Relaxed structures: Mn3FePd3Ni

A uniaxial stress strained Mn3FePd3Ni along [100]. Positive strain is tensile. Indices refer to the conventional cell of the ordered crystal (Imm2). On the tetragonal axes of the simpler crystal in which Mn and Fe aren't told apart, [100] is of the type <100>. The atoms and the rest of the lattice relaxed, so that the only stress is the imposed one.

Mn3FePd3Ni (Imm2), -3% uniaxial strain along [100], spin-polarized, not the ground state, relaxed in PBEsol:
{"group": "Imm2", "cell": {"a": 3.807, "b": 3.926, "c": 14.273}, "sites": [["Fe", "2a", 0, 0, 0.9962], ["Mn", "2a", 0, 0, 0.2554], ["Mn", "2a", 0, 0, 0.4957], ["Mn", "2a", 0, 0, 0.7526], ["Ni", "2b", 0, 0.5, 0.8764], ["Pd", "2b", 0, 0.5, 0.124], ["Pd", "2b", 0, 0.5, 0.3759], ["Pd", "2b", 0, 0.5, 0.6238]]}

Mn3FePd3Ni (Imm2), -1.5% uniaxial strain along [100], spin-polarized, not the ground state, relaxed in PBEsol:
{"group": "Imm2", "cell": {"a": 3.866, "b": 3.92, "c": 14.137}, "sites": [["Fe", "2a", 0, 0, 0.9958], ["Mn", "2a", 0, 0, 0.255], ["Mn", "2a", 0, 0, 0.496], ["Mn", "2a", 0, 0, 0.7529], ["Ni", "2b", 0, 0.5, 0.8767], ["Pd", "2b", 0, 0.5, 0.1239], ["Pd", "2b", 0, 0.5, 0.3759], ["Pd", "2b", 0, 0.5, 0.6239]]}

Mn3FePd3Ni (Imm2), +1.5% uniaxial strain along [100], spin-polarized, not the ground state, relaxed in PBEsol:
{"group": "Imm2", "cell": {"a": 3.935, "b": 3.984, "c": 13.807}, "sites": [["Fe", "2a", 0, 0, 0.005], ["Mn", "2a", 0, 0, 0.2465], ["Mn", "2a", 0, 0, 0.5035], ["Mn", "2a", 0, 0, 0.7457], ["Ni", "2b", 0, 0.5, 0.6226], ["Pd", "2b", 0, 0.5, 0.1243], ["Pd", "2b", 0, 0.5, 0.3765], ["Pd", "2b", 0, 0.5, 0.8759]]}

Mn3FePd3Ni (Imm2), +3% uniaxial strain along [100], spin-polarized, not the ground state, relaxed in PBEsol:
{"group": "Imm2", "cell": {"a": 3.944, "b": 4.042, "c": 13.64}, "sites": [["Fe", "2a", 0, 0, 0.0055], ["Mn", "2a", 0, 0, 0.2461], ["Mn", "2a", 0, 0, 0.5033], ["Mn", "2a", 0, 0, 0.7461], ["Ni", "2b", 0, 0.5, 0.6221], ["Pd", "2b", 0, 0.5, 0.1245], ["Pd", "2b", 0, 0.5, 0.3768], ["Pd", "2b", 0, 0.5, 0.8757]]}

Mn3FePd3Ni (Imm2), +3% uniaxial strain along [100], other dimensions held, spin-polarized, not the ground state, relaxed in PBEsol:
{"group": "Imm2", "cell": {"a": 3.926, "b": 4.042, "c": 13.974}, "sites": [["Fe", "2a", 0, 0, 0.0055], ["Mn", "2a", 0, 0, 0.2462], ["Mn", "2a", 0, 0, 0.5031], ["Mn", "2a", 0, 0, 0.7462], ["Ni", "2b", 0, 0.5, 0.6217], ["Pd", "2b", 0, 0.5, 0.1244], ["Pd", "2b", 0, 0.5, 0.3769], ["Pd", "2b", 0, 0.5, 0.876]]}
